Relaxed structures: Sr2LaRuO6

In Sr2LaRuO6, every La atom was replaced by Sc, Y or Ce. Each began in the structure of Sr2LaRuO6, and the atoms and the lattice relaxed within its symmetry.

Sr2ScRuO6 (R-3), held on the lattice of Sr2LaRuO6, spin-polarized, relaxed in PBE (VASP):
{"group": "R-3", "cell": {"a": 6.063, "c": 14.215}, "sites": [["O", "18f", 0.0184, 0.5504, 0.2485], ["Ru", "3b", 0, 0, 0.5], ["Sc", "3a", 0, 0, 0], ["Sr", "6c", 0, 0, 0.2571]]}
